Computed properties of Cu4Si (I4/m)

The starting structure is a calculated one from the Alexandria database (agm003195015).

The geometry is from r2SCAN (our DFT code, 500 eV cutoff) under symmetry constraints. Values from the hybrid HSE06 (our DFT code), PBEsol (our DFT code) and the machine-learned potential PET-MAD-S 1.6 follow a separate relaxation.

Computing times, on virtual CPUs of a shared AMD EPYC server
Method | k-points | One run
r2SCAN (our DFT code) | 11×11×11 | 62 s on 1 CPU
r2SCAN (VASP) | 11×11×11 | not given
PBEsol (our DFT code) | 11×11×11 | 38 s on 1 CPU
r2SCAN+rVV10 (our DFT code) | 11×11×11 | 31 s on 1 CPU
OFR2 (VASP) | 11×11×11 | not given
HISS (our DFT code) | 9×9×9 | 42 s on 6 CPUs
HSE06 (our DFT code) | 9×9×9 | 45 s on 6 CPUs
PET-MAD-S 1.6 | n/a | under 1 s on 1 CPU
One run is the wall time to compute the 5-atom cell from scratch, at fixed geometry with those k-points, plus any analysis of its bands, orbitals and charges, which differs between methods.

HSE06 tends to make a metal's bands too wide and its moments too large, so a GGA is often nearer to measurement. The density of states is a broadened average over interpolated bands, and can be 20% or more from the value at the Fermi level itself.

The crystal is tetragonal (I4/m). Its primitive cell in extended XYZ format, in Å:
5
Lattice="-1.8335 -3.9714 0 -1.8335 3.9714 0 1.8335 0 -3.9714" pbc="T T T"
Si 0 0 0
Cu 0 0.767 -2.347
Cu -1.834 -0.767 -1.625
Cu 0 -1.625 -3.204
Cu -1.834 1.625 -0.767

Property | r2SCAN | HSE06 | PBEsol | PET-MAD-S 1.6
Formation energy (eV/atom) | −0.049 | −0.052 | −0.094 | −0.049
Volume per atom (Å³) | 11.57 | 11.98 | 11.47 | 11.57
Bulk modulus (GPa) | n/a | 138 | 168 | 140
Density of states at E_F (states/eV per atom) | 0.24 | 0.18 | 0.26 | n/a
Shear modulus (GPa) | n/a | 46 | 55 | 52
Debye temperature from elasticity (K) | n/a | 355 | 387 | 374
Highest phonon at Γ (cm⁻¹) | 277 | 260 | 276 | 274

It has no band gap in r2SCAN. It has none in HISS or HSE06 either.

At 0 K, r2SCAN finds no imaginary vibration at the zone centre.